Relaxed structures: YSc2InN4

Biaxial strain was applied to YSc2InN4 in the (10-10) plane. Positive strain is tensile. The atoms and the rest of the lattice relaxed, so that the only stress is the imposed one.

YSc2InN4 (R-3m), -1% biaxial strain in the (10-10) plane, relaxed in PBEsol (VASP):
{"group": "C2/m", "cell": {"a": 5.713, "b": 3.246, "c": 10.631, "beta": 100.18}, "sites": [["In", "2a", 0, 0, 0], ["N", "4i", 0.1227, 0.5, 0.8717], ["N", "4i", 0.1232, 0, 0.3645], ["Sc", "4i", 0.2478, 0.5, 0.2431], ["Y", "2d", 0, 0.5, 0.5]]}

YSc2InN4 (R-3m), +1% biaxial strain in the (10-10) plane, relaxed in PBEsol (VASP):
{"group": "C2/m", "cell": {"a": 5.647, "b": 3.312, "c": 10.846, "beta": 100.17}, "sites": [["In", "2a", 0, 0, 0], ["N", "4i", 0.1199, 0, 0.3649], ["N", "4i", 0.1254, 0.5, 0.8716], ["Sc", "4i", 0.2474, 0.5, 0.2435], ["Y", "2d", 0, 0.5, 0.5]]}

YSc2InN4 (R-3m), +2% biaxial strain in the (10-10) plane, relaxed in PBEsol (VASP):
{"group": "C2/m", "cell": {"a": 5.617, "b": 3.344, "c": 10.956, "beta": 100.26}, "sites": [["In", "2a", 0, 0, 0], ["N", "4i", 0.118, 0, 0.3652], ["N", "4i", 0.1273, 0.5, 0.8714], ["Sc", "4i", 0.2467, 0.5, 0.2438], ["Y", "2d", 0, 0.5, 0.5]]}

YSc2InN4 (R-3m), +2% biaxial strain in the (10-10) plane, other dimensions held, relaxed in PBEsol (VASP):
{"group": "C2/m", "cell": {"a": 5.679, "b": 3.344, "c": 10.946, "beta": 99.96}, "sites": [["In", "2a", 0, 0, 0], ["N", "4i", 0.1198, 0, 0.3653], ["N", "4i", 0.1251, 0.5, 0.8714], ["Sc", "4i", 0.2481, 0.5, 0.2438], ["Y", "2d", 0, 0.5, 0.5]]}
